Relaxed structures: ZrNiCu4

One point defect at a time was put into ZrNiCu4: Ni-on-Cu antisite; Zr vacancy. The perfect cell has 24 atoms. Its lattice was held, and the atoms relaxed.

A neutral Ni-on-Cu antisite in ZrNiCu4 (F-43m), 24-atom cell, relaxed in r2SCAN:
{"group": "R3m", "cell": {"a": 9.582, "c": 11.736}, "sites": [["Cu", "9b", 0.0839, 0.1677, 0.7924], ["Cu", "9b", 0.1648, 0.0824, 0.459], ["Cu", "9b", 0.1672, 0.3343, 0.9576], ["Cu", "18c", 0.0837, 0.4161, 0.7922], ["Ni", "3a", 0, 0, 0.2469], ["Ni", "3a", 0, 0, 0.6245], ["Ni", "9b", 0.1671, 0.3343, 0.5831], ["Zr", "3a", 0, 0, 0.0003], ["Zr", "9b", 0.1694, 0.3387, 0.333]]}

A neutral Ni-on-Cu antisite in ZrNiCu4 (F-43m), 24-atom cell, relaxed in PBEsol:
{"group": "R3m", "cell": {"a": 9.535, "c": 11.678}, "sites": [["Cu", "9b", 0.0838, 0.1676, 0.7923], ["Cu", "9b", 0.165, 0.0825, 0.459], ["Cu", "9b", 0.1672, 0.3343, 0.9577], ["Cu", "18c", 0.0837, 0.4161, 0.7921], ["Ni", "3a", 0, 0, 0.2471], ["Ni", "3a", 0, 0, 0.6245], ["Ni", "9b", 0.167, 0.334, 0.5832], ["Zr", "3a", 0, 0, 0.0004], ["Zr", "9b", 0.1693, 0.3385, 0.333]]}

A neutral Ni-on-Cu antisite in ZrNiCu4 (F-43m), 24-atom cell, relaxed in r2SCAN+rVV10:
{"group": "R3m", "cell": {"a": 9.547, "c": 11.693}, "sites": [["Cu", "9b", 0.0839, 0.1677, 0.7923], ["Cu", "9b", 0.1649, 0.0824, 0.459], ["Cu", "9b", 0.1671, 0.3343, 0.9576], ["Cu", "18c", 0.0837, 0.4161, 0.7922], ["Ni", "3a", 0, 0, 0.2472], ["Ni", "3a", 0, 0, 0.6244], ["Ni", "9b", 0.1671, 0.3342, 0.5831], ["Zr", "3a", 0, 0, 0.0003], ["Zr", "9b", 0.1692, 0.3384, 0.333]]}

A neutral Zr vacancy in ZrNiCu4 (F-43m), 24-atom cell, relaxed in r2SCAN:
{"group": "P-43m", "cell": {"a": 6.776}, "sites": [["Cu", "4e", 0.3747, 0.3747, 0.3747], ["Cu", "12i", 0.1218, 0.1218, 0.3715], ["Ni", "4e", 0.2651, 0.2651, 0.7349], ["Zr", "3c", 0, 0.5, 0.5]]}

A neutral Zr vacancy in ZrNiCu4 (F-43m), 24-atom cell, relaxed in PBEsol:
{"group": "P-43m", "cell": {"a": 6.742}, "sites": [["Cu", "4e", 0.3748, 0.3748, 0.3748], ["Cu", "12i", 0.122, 0.122, 0.3717], ["Ni", "4e", 0.2642, 0.2642, 0.7358], ["Zr", "3c", 0, 0.5, 0.5]]}

A neutral Zr vacancy in ZrNiCu4 (F-43m), 24-atom cell, relaxed in r2SCAN+rVV10:
{"group": "P-43m", "cell": {"a": 6.751}, "sites": [["Cu", "4e", 0.3747, 0.3747, 0.3747], ["Cu", "12i", 0.1216, 0.1216, 0.371], ["Ni", "4e", 0.2643, 0.2643, 0.7357], ["Zr", "3c", 0, 0.5, 0.5]]}
